Trigonal Na2ZrMoO6 from first principles

This crystal was built from Li2HfMoO6 (R3; itself made from LiNbO3 by substitution) by replacing Li by Na, then replacing Hf by Zr.

How was it computed?
VASP relaxed the cell in PBEsol, with PBE PAW potentials (O, Na_pv, Zr_sv, Mo_sv), a 520 eV cutoff, Gaussian smearing of 0.02 eV. That geometry also served for the hybrid PBE0@PBE (GPAW). A copy was also relaxed with the machine-learned potential PET-MAD-S 1.6+D3(BJ).

Computing times, on virtual CPUs of a shared server
Method | k-points | One run
PBEsol (VASP) | 5×5×5 | not given
SCAN (VASP) | 5×5×5 | not given
PBE0@PBE (GPAW) | 3×3×3 | 2 min on 2 CPUs
PET-MAD-S 1.6+D3(BJ) | n/a | under 1 s on 1 CPU
One run is the wall time to compute the 10-atom cell from scratch, at fixed geometry with those k-points, plus any analysis of its bands, orbitals and charges, which differs between methods.

Where are the atoms?
data_Na2ZrMoO6
_symmetry_space_group_name_H-M 'R3'
_symmetry_Int_Tables_number 146
_cell_length_a 5.522
_cell_length_b 5.522
_cell_length_c 13.747
_cell_angle_alpha 90
_cell_angle_beta 90
_cell_angle_gamma 120
loop_
_atom_site_label
_atom_site_fract_x
_atom_site_fract_y
_atom_site_fract_z
Na1 0 0 0.2603
Na2 0 0 0.7573
O1 0.1057 0.3527 0.0746
O2 0.0118 0.5732 0.2348
Mo1 0 0 0.4975
Zr1 0 0 0.0003

What does the calculation predict?
Property | Method and value
Band gap (eV) | PBEsol gives 2.02, PBE0@PBE gives 4.51
Formation energy (eV/atom) | PBEsol gives −2.476
Volume per atom (Å³) | PBEsol gives 12.10, PET-MAD-S 1.6+D3(BJ) gives 11.93
Bulk modulus (GPa) | PET-MAD-S 1.6+D3(BJ) gives 125
Highest TO phonon at Γ (cm⁻¹) | PBEsol gives 883, PET-MAD-S 1.6+D3(BJ) gives 887

In PBEsol the gap is nearly direct; the valence edge is mainly O p; the conduction edge is mainly Mo d.

What is known of its stability?
At 0 K, PBEsol finds no imaginary vibration at the zone centre.